Computed properties of Mo2PtB2 (Immm)

This crystal was derived from Mo2CoB2 (Immm) by replacing Co by Pt.

Method
The DFT code relaxed the cell in r2SCAN, with the DFT code's soft PAW datasets, plane waves to 500 eV, Gaussian smearing of 0.1 eV. A copy was also relaxed with PBEsol.

Computing times, on virtual CPUs of a shared AMD EPYC server
Method | k-points | One run
r2SCAN | 14×14×14 | 91 s on 1 CPU
PBEsol | 14×14×14 | 56 s on 1 CPU
r2SCAN+SOC | 14×14×14 | 84 s on 2 CPUs
HSE06 | 11×11×11 | 40 s on 8 CPUs
One run is the wall time to compute the 5-atom cell from scratch, at fixed geometry with those k-points, plus any analysis of its bands, orbitals and charges, which differs between methods.

The plasma energy is the unscreened one, from the bands' slopes on the Fermi surface, which was sampled on a fine grid of its own, and not on the k-mesh. It is not the plasmon's energy, which is shifted by transitions between bands. Among metals that have been measured, Drude fits to optical data mostly come within 10% of such values for simple and noble metals. They are up to about 40% lower for transition metals and their compounds, and lower still for strongly correlated ones. The mean over directions is a root mean square. Spin-orbit coupling can matter with Pt: in tests on metals with 5d elements, it lowered the plasma energy by 5% typically and 17% at most. The resistivity is only the part that phonons cause in a perfect, ordered crystal, by the Boltzmann equation with harmonic phonons and no thermal expansion. In tests, half of 74 compounds measured 1.1 to 2 times r2SCAN's value, or 1.2 to 2.1 times PBEsol's, in part from their defects. A quarter measured more, carbides often several times as much, and a few about a third less than was computed. Spin-orbit coupling is left out, and can matter with Pt: in tests with Ta, W, Re, Ir and Pt, leaving it out put the resistivity 4 to 36% low. The mean over directions is the inverse of the mean conductivity, and is near a polycrystal's value.

Structure
The crystal is orthorhombic (Immm). Its primitive cell in POSCAR format:
Mo2PtB2
1.0
-1.6228 2.3802 3.7081
1.6228 -2.3802 3.7081
1.6228 2.3802 -3.7081
B Pt Mo
2 1 2
Direct
0.3158 0 0.3158
0.6842 0 0.6842
0 0.5 0.5
0.3081 0.3081 0
0.6919 0.6919 0

Properties
Method | Formation energy (eV/atom) | Volume per atom (Å³) | Resistivity from phonons at 300 K (mean over directions), in μΩ cm | Drude plasma energy (mean over directions), in eV
r2SCAN | −0.376 | 11.46 | 32.5 | 4.13
PBEsol | −0.415 | 11.30 | 28.9 | 4.15

It has no band gap in r2SCAN, and the states at the Fermi level are mainly Mo d. It has none in HSE06 either.

Stability
At 0 K, r2SCAN finds no imaginary vibration in a supercell of 625 atoms.